Orthorhombic CsNa2As from first principles

The starting structure is a calculated one, made by putting other elements into a structure from the Materials Project or the Crystallography Open Database and relaxing it with the learned potential PET-OMat.

The geometry is from HSE06 (VASP, 450 eV cutoff) under symmetry constraints. Values from r2SCAN (VASP) and the machine-learned potential MACE-MPA-0 follow a separate relaxation.

Computing times, on virtual CPUs of a shared AMD EPYC server
Method | k-points | One run
HSE06 (VASP) | 4×3×3 | not given
r2SCAN (VASP) | 5×4×4 | not given
rSCAN (GPAW) | 5×4×4 | 3.3 min on 6 CPUs
M05-2X (VASP) | 3×2×2 | not given
MACE-MPA-0 | n/a | under 1 s on 1 CPU
One run is the wall time to compute the 8-atom cell from scratch, at fixed geometry with those k-points, plus any analysis of its bands, orbitals and charges, which differs between methods. Semilocal runs correct the energies, forces and stresses of HSE06 (VASP) for a coarse k-mesh, and a single run's time leaves them out.

The crystal is orthorhombic (Pmmn). Its primitive cell in extended XYZ format, in Å:
8
Lattice="5.1034 0 0 0 7.1163 0 0 0 7.4906" pbc="T T T"
Na 0 5.603 4.513
Na 2.552 5.072 2.978
Na 0 1.514 4.513
Na 2.552 2.044 2.978
As 0 3.558 2.328
As 2.552 0 5.162
Cs 0 0 0.559
Cs 2.552 3.558 6.932

At 0 K, PBEsol in the program VASP finds no imaginary vibration at the zone centre.

Property | Method and value
Band gap (eV) | HSE06 gives 0.71, r2SCAN gives 0.58
Formation energy (eV/atom) | HSE06 gives −0.431, r2SCAN gives −0.516, MACE-MPA-0 gives −0.376
Volume per atom (Å³) | HSE06 gives 34.00, r2SCAN gives 33.92, MACE-MPA-0 gives 33.98
Bulk modulus (GPa) | MACE-MPA-0 gives 14

In HSE06 the gap is indirect; the conduction edge is mainly As s, Na s and Cs s. M05-2X typically makes a semiconductor's gap 2.1 eV too wide. The hybrid M05-2X in the program VASP disagrees on the band gap, giving 2.58 eV. All-electron LDA (VWN) in the program FLEUR disagrees on the band gap, giving 0.04 eV. mBEEF in the program VASP has no result, as its relaxation didn't settle in 14 steps.